Relaxed structures: NiTiO3

In NiTiO3, a fraction x of the Ti atoms was replaced by Hf. Every composition used one cell of 10 atoms with 2 of these sites, and the atoms and the lattice relaxed.

NiTiO3 (R-3), spin-polarized, relaxed in PBE:
{"group": "R-3", "cell": {"a": 5.063, "c": 13.818}, "sites": [["Ni", "6c", 0, 0, 0.3486], ["O", "18f", 0.0136, 0.315, 0.7526], ["Ti", "6c", 0, 0, 0.1433]]}

NiHfO3 (R-3), spin-polarized, relaxed in r2SCAN:
{"group": "R-3", "cell": {"a": 5.291, "c": 13.898}, "sites": [["Hf", "6c", 0, 0, 0.1426], ["Ni", "6c", 0, 0, 0.3501], ["O", "18f", 0.0028, 0.3019, 0.7505]]}
